Crystal record: UPt2In (I4/mmm)

UPt2In was modelled from UNi2In (Fm-3m) by replacing Ni by Pt.

Our DFT code relaxed the cell in PBEsol, with our DFT code's soft PAW datasets, plane waves to 420 eV, Gaussian smearing of 0.1 eV. That geometry also served for the hybrid HSE06 (our DFT code).

Computing times, on virtual CPUs of a shared AMD EPYC server
Method | k-points | One run
PBEsol (our DFT code) | 8×8×6 | 1.8 min on 2 CPUs
r2SCAN (VASP) | 8×8×6 | not given
OFR2 (VASP) | 8×8×6 | not given
HISS (our DFT code) | 7×7×5 | 11 min on 16 CPUs
HSE06 (our DFT code) | 7×7×5 | 8 min on 16 CPUs
One run is the wall time to compute the 8-atom cell from scratch, at fixed geometry with those k-points, plus any analysis of its bands, orbitals and charges, which differs between methods.

To within 0.02 Å, the relaxed crystal has the higher symmetry Fm-3m. In a test of crystals so near a higher symmetry, about one in twenty had stopped over 1 meV per atom short of its minimum. Several 5f metals to which DFT gives moments, such as δ-Pu and UAl2, really have no magnetic order. Spin-orbit coupling is strong in a 5f shell, and a method leaves it out unless its name or settings say otherwise. Spin-orbit coupling splits 5f bands by about 1 eV, so the gaps, masses and densities of states of a method without it are rough. PBEsol: Without a Hubbard U, the 5f levels lie too near the Fermi level, and PBEsol's volumes for magnetic 5f compounds are typically 4 to 5% below the measured ones. HSE06: A partly filled 5f shell can settle in one of several states, which need not be the lowest, nor the same in every cell. HSE06 tends to make a metal's bands too wide and its moments too large, so a GGA is often nearer to measurement. The density of states is a broadened average over interpolated bands, and can be 20% or more from the value at the Fermi level itself. Bulk UPt2In was computed with one antiparallel order, which can lower its symmetry. At its relaxed geometry under PBEsol, the parallel order ends about 20 meV per magnetic atom higher, and no other order was tried.

The crystal is tetragonal (I4/mmm). Its 8-atom cell in fractional coordinates:
a, b, c = 4.76, 4.76, 6.753 Å; α, β, γ = 90°, 90°, 90°
Pt 0 0.5 0.75
Pt 0 0.5 0.25
Pt 0.5 0 0.25
Pt 0.5 0 0.75
In 0 0 0.5
In 0.5 0.5 0
U 0 0 0
U 0.5 0.5 0.5

Property | PBEsol | HSE06
Formation energy (eV/atom) | −0.485 | n/a
Volume per atom (Å³) | 19.12 | n/a
Bulk modulus (GPa) | 162 | n/a
Density of states within 0.4 eV of E_F (states/eV per atom) | 1.61 | 0.53

It has no band gap in PBEsol, and the states at the Fermi level are mainly U f. It has none in HISS or HSE06 either. r2SCAN in the program VASP disagrees on the formation energy, giving −0.767 eV/atom.

At 0 K, PBEsol finds a vibration that is very soft or unstable.